Relaxed structures: InGa4As5

Films of InGa4As5 with (100) faces were cut to different thicknesses. Each has the bulk's composition, and bare surfaces. Indices refer to the conventional cell of the ordered crystal (I-4). On the cubic axes of the simpler crystal in which Ga and In aren't told apart, (100) is of the type {310}. The in-plane lattice was held at the bulk's, and all atoms relaxed.

InGa4As5 (I-4), relaxed in PBEsol (GPAW):
{"group": "I-4", "cell": {"a": 9.112, "c": 5.768}, "sites": [["As", "2b", 0, 0, 0.5], ["As", "8g", 0.1051, 0.708, 0.0146], ["Ga", "8g", 0.0998, 0.1965, 0.2493], ["In", "2d", 0, 0.5, 0.75]]}

The (100) surface of InGa4As5 (I-4), 4.6 Å film, relaxed in PBEsol (GPAW):
10
Lattice="9.112 0 0 0 5.768 0 0 0 16.7914" pbc="T T F"
Ga 5.667 5.453 5.957
As 0.634 5.748 6.368
As 7.977 4.032 6.688
Ga 2.187 4.848 8.029
In 0 1.888 8.396
As 4.556 5.535 8.396
Ga 6.925 4.848 8.762
As 1.135 4.032 10.103
As 8.478 5.748 10.423
Ga 3.445 5.453 10.834

The (100) surface of InGa4As5 (I-4), 9.1 Å film, relaxed in PBEsol (GPAW):
20
Lattice="9.112 0 0 0 5.768 0 0 0 21.3477" pbc="T T F"
As 0.362 4.999 6.633
As 7.669 3.321 7.202
Ga 4.868 2.55 7.404
Ga 2.372 4.498 7.966
As 4.54 5.715 8.245
In 8.994 1.283 8.304
Ga 6.449 4.278 9.191
As 1.917 2.58 9.405
Ga 3.772 1.172 10.28
As 8.105 5.654 10.383
As 5.562 2.77 10.965
Ga 0.784 4.056 11.068
As 2.639 5.464 11.943
Ga 7.219 1.394 12.156
In 4.674 4.167 13.043
As 0.016 2.831 13.103
Ga 2.184 1.614 13.382
Ga 8.8 5.433 13.944
As 5.999 0.437 14.146
As 4.194 2.115 14.714

The (100) surface of InGa4As5 (I-4), 13.7 Å film, relaxed in PBEsol (GPAW):
30
Lattice="9.112 0 0 0 5.768 0 0 0 25.904" pbc="T T F"
As 0.351 5.056 6.608
As 7.668 3.374 7.221
Ga 4.965 2.618 7.299
Ga 2.371 4.557 7.932
As 4.563 5.732 8.203
In 9.019 1.346 8.296
Ga 6.425 4.283 9.251
As 1.908 2.685 9.42
Ga 3.756 1.232 10.192
As 8.139 5.676 10.329
As 5.553 2.714 11.013
Ga 0.881 4.223 11.111
As 2.672 5.709 11.98
Ga 7.31 1.369 12.106
As 0 2.827 12.952
In 4.556 4.175 12.952
Ga 1.802 1.369 13.798
As 6.439 5.709 13.924
Ga 8.231 4.223 14.793
As 3.559 2.714 14.891
As 0.973 5.676 15.575
Ga 5.356 1.232 15.712
As 7.204 2.685 16.484
Ga 2.687 4.283 16.653
In 0.093 1.346 17.608
As 4.549 5.732 17.701
Ga 6.741 4.557 17.972
Ga 4.147 2.618 18.605
As 1.444 3.374 18.683
As 8.761 5.056 19.296

The (100) surface of InGa4As5 (I-4), 18.2 Å film, relaxed in PBEsol (GPAW):
40
Lattice="9.112 0 0 0 5.768 0 0 0 30.4602" pbc="T T F"
As 0.35 5.079 6.599
As 7.666 3.393 7.207
Ga 4.941 2.633 7.311
Ga 2.367 4.589 7.927
As 4.553 5.765 8.226
In 9.019 1.367 8.292
Ga 6.427 4.307 9.232
As 1.907 2.713 9.411
Ga 3.744 1.27 10.214
As 8.144 5.686 10.323
As 5.562 2.75 11.002
Ga 0.883 4.229 11.119
As 2.65 5.739 11.996
Ga 7.317 1.394 12.083
In 4.565 4.233 12.925
As 0.007 2.825 12.96
As 6.437 0.009 13.917
Ga 1.795 1.357 13.859
Ga 8.206 4.266 14.742
As 3.606 2.727 14.836
As 0.95 5.611 15.625
Ga 5.462 1.382 15.719
As 7.231 2.893 16.543
Ga 2.761 4.241 16.601
In 9.103 1.349 17.535
As 4.549 5.709 17.5
Ga 6.351 4.278 18.378
As 1.906 2.855 18.465
Ga 3.673 1.345 19.341
As 8.105 5.634 19.458
As 5.524 2.802 20.138
Ga 0.812 4.154 20.246
As 2.649 5.597 21.049
Ga 7.241 1.424 21.228
As 0.003 2.881 22.235
In 4.649 4.251 22.168
Ga 2.189 1.705 22.533
Ga 8.727 5.517 23.15
As 6.002 0.509 23.253
As 4.206 2.195 23.861
